Y3Pd2Zn (P-3m1)

The starting structure is a calculated one from the Alexandria database (agm005709323).

r2SCAN: meta-GGA DFT (our DFT code), gave the structure
HSE06: hybrid DFT (our DFT code), at the r2SCAN geometry
PBEsol: plane-wave DFT (our DFT code), relaxed for itself
PET-MAD-S 1.6: machine-learned potential, relaxed for itself

Computing times, on virtual CPUs of a shared AMD EPYC server
Method | k-points | One run
r2SCAN (our DFT code) | 7×7×3 | 44 s on 1 CPU
r2SCAN (VASP) | 7×7×3 | not given
PBEsol (our DFT code) | 7×7×3 | 32 s on 1 CPU
r2SCAN+rVV10 (our DFT code) | 7×7×3 | 45 s on 1 CPU
HSE06 (our DFT code) | 7×7×3 | 59 s on 8 CPUs
HISS (our DFT code) | 7×7×3 | 46 s on 8 CPUs
PET-MAD-S 1.6 | n/a | under 1 s on 1 CPU
One run is the wall time to compute the 12-atom cell from scratch, at fixed geometry with those k-points, plus any analysis of its bands, orbitals and charges, which differs between methods.

HSE06 tends to make a metal's bands too wide and its moments too large, so a GGA is often nearer to measurement. The density of states is a broadened average over interpolated bands, and can be 20% or more from the value at the Fermi level itself.

The crystal is trigonal (P-3m1). Its primitive cell in extended XYZ format, in Å:
12
Lattice="4.9753 0 0 -2.4877 4.3088 0 0 0 12.2085" pbc="T T T"
Zn 0 2.873 4.032
Zn 2.488 1.436 8.177
Y 0 0 3.004
Y 0 0 9.205
Y 0 2.873 0.975
Y 2.488 1.436 11.234
Y 0 2.873 7.113
Y 2.488 1.436 5.095
Pd 0 0 0
Pd 0 0 6.104
Pd 0 2.873 10.102
Pd 2.488 1.436 2.106

Property | r2SCAN | HSE06 | PBEsol | PET-MAD-S 1.6
Formation energy (eV/atom) | −0.731 | n/a | −0.686 | −0.745
Volume per atom (Å³) | 21.81 | n/a | 21.12 | 21.67
Bulk modulus (GPa) | n/a | n/a | 88 | 75
Density of states within 0.4 eV of E_F (states/eV per atom) | 0.62 | 0.54 | 0.68 | n/a
Shear modulus (GPa) | n/a | n/a | 33 | 30
Debye temperature from elasticity (K) | n/a | n/a | 259 | 249
Highest phonon at Γ (cm⁻¹) | n/a | n/a | 168 | 167

It has no band gap in r2SCAN. It has none in HSE06 or HISS either.

At 0 K, PBEsol finds no imaginary vibration at the zone centre.